Relaxed structures: Li2CdGe

Films of Li2CdGe with (110) faces were cut to different thicknesses. Each has the bulk's composition, and bare surfaces. Indices refer to the conventional cell of the ordered crystal (Fm-3m). The in-plane lattice was held at the bulk's, and all atoms relaxed.

The (110) surface of Li2CdGe (Fm-3m), 4.5 Å film, relaxed in r2SCAN (VASP):
8
Lattice="4.5104 0 0 0 6.3786 0 0 0 15.2476" pbc="T T F"
Li 0 1.517 6.116
Li 0 4.862 6.116
Ge 2.255 0 6.781
Cd 2.255 3.189 6.795
Cd 0 0 8.453
Ge 0 3.189 8.467
Li 2.255 1.673 9.132
Li 2.255 4.706 9.132

The (110) surface of Li2CdGe (Fm-3m), 4.5 Å film, relaxed in PBEsol (GPAW):
8
Lattice="4.4953 0 0 0 6.3573 0 0 0 15.2476" pbc="T T F"
Li 0 1.533 6.1
Li 0 4.825 6.1
Ge 2.248 0 6.794
Cd 2.248 3.179 6.815
Cd 0 0 8.433
Ge 0 3.179 8.454
Li 2.248 1.646 9.148
Li 2.248 4.711 9.148

The (110) surface of Li2CdGe (Fm-3m), 6.7 Å film, relaxed in r2SCAN (VASP):
12
Lattice="4.5104 0 0 0 6.3786 0 0 0 17.4953" pbc="T T F"
Li 0 1.433 6.325
Li 0 4.946 6.325
Ge 2.255 0 6.571
Cd 2.255 3.189 6.654
Cd 0 0 8.748
Li 2.255 1.523 8.748
Ge 0 3.189 8.748
Li 2.255 4.855 8.748
Cd 2.255 3.189 10.841
Ge 2.255 0 10.925
Li 0 1.433 11.17
Li 0 4.946 11.17

The (110) surface of Li2CdGe (Fm-3m), 6.7 Å film, relaxed in PBEsol (GPAW):
12
Lattice="4.4953 0 0 0 6.3573 0 0 0 17.4953" pbc="T T F"
Li 0 1.453 6.339
Li 0 4.905 6.339
Ge 2.248 0 6.587
Cd 2.248 3.179 6.647
Cd 0 0 8.748
Li 2.248 1.54 8.748
Ge 0 3.179 8.748
Li 2.248 4.817 8.748
Cd 2.248 3.179 10.848
Ge 2.248 0 10.908
Li 0 1.453 11.156
Li 0 4.905 11.156

The (110) surface of Li2CdGe (Fm-3m), 9.0 Å film, relaxed in r2SCAN (VASP):
16
Lattice="4.5104 0 0 0 6.3786 0 0 0 19.7429" pbc="T T F"
Li 0 1.526 6.026
Li 0 4.853 6.026
Ge 2.255 0 6.578
Cd 2.255 3.189 6.694
Cd 0 0 8.297
Ge 0 3.189 8.422
Li 2.255 1.575 8.992
Li 2.255 4.804 8.992
Li 0 1.615 10.751
Li 0 4.764 10.751
Ge 2.255 0 11.321
Cd 2.255 3.189 11.446
Cd 0 0 13.049
Ge 0 3.189 13.165
Li 2.255 1.664 13.717
Li 2.255 4.715 13.717

The (110) surface of Li2CdGe (Fm-3m), 9.0 Å film, relaxed in PBEsol (GPAW):
16
Lattice="4.4953 0 0 0 6.3573 0 0 0 19.7429" pbc="T T F"
Li 0 1.533 6.006
Li 0 4.824 6.006
Ge 2.248 0 6.609
Cd 2.248 3.179 6.703
Cd 0 0 8.306
Ge 0 3.179 8.407
Li 2.248 1.569 8.992
Li 2.248 4.789 8.992
Li 0 1.61 10.751
Li 0 4.747 10.751
Ge 2.248 0 11.336
Cd 2.248 3.179 11.437
Cd 0 0 13.04
Ge 0 3.179 13.134
Li 2.248 1.646 13.737
Li 2.248 4.711 13.737
